Co3Al5 (Cmmm)

Co3Al5 was modelled from Mn3Al5 (Cmmm) by replacing Mn by Co.

How was it computed?
VASP relaxed the cell in PBEsol, with PBE PAW potentials (Al, Co), a 500 eV cutoff, Gaussian smearing of 0.1 eV. That geometry also served for r2SCAN (VASP).

Computing times, on virtual CPUs of a shared Intel Xeon server
Method | k-points | One run
PBEsol (VASP) | 8×4×4 | not given
r2SCAN (VASP) | 8×4×4 | not given
PBEsol+DMFT (w2dynamics) | 8×8×8 | 11 min on 8 CPUs
One run is the wall time to compute the 16-atom cell from scratch, at fixed geometry with those k-points, plus any analysis of its bands, orbitals and charges, which differs between methods. DMFT's k-points and times are for primitive cells, which can have fewer atoms, and one run covers its bands and all the iterations of its loop.

The cell's proportions changed by 32% as it relaxed. The properties listed below are for a state with no moment on Co. The density of states is a broadened average over interpolated bands, and can be 20% or more from the value at the Fermi level itself.

What does the calculation predict?
Formation energy (eV/atom): PBEsol gives −0.398
Volume per atom (Å³): PBEsol gives 12.18
Density of states within 0.4 eV of E_F (states/eV per atom): PBEsol gives 0.51, r2SCAN gives 0.46

It has no band gap in PBEsol, and the states at the Fermi level are mainly Co d. The machine-learned potential SevenNet-0 has no result, as it relaxes the crystal to another structure. Dynamical mean-field theory (PBEsol+DMFT in w2dynamics; U = 7.3 eV and J = 0.88 eV on Co d) describes the paramagnet at 600 K. Such results depend on U and J. The paramagnet is a Fermi liquid. It has a mass enhancement of 1.4 and no large unscreened d moment.

Where are the atoms?
{"space_group": "Cmmm (No. 65)", "abc_angstrom": [6.059, 8.072, 3.985], "angles": [90, 90, 90], "sites": [["Al", "2b", 0, 0.5, 0], ["Al", "4e", 0.25, 0.25, 0], ["Al", "4h", 0.2233, 0, 0.5], ["Co", "2a", 0, 0, 0], ["Co", "4j", 0, 0.2621, 0.5]]}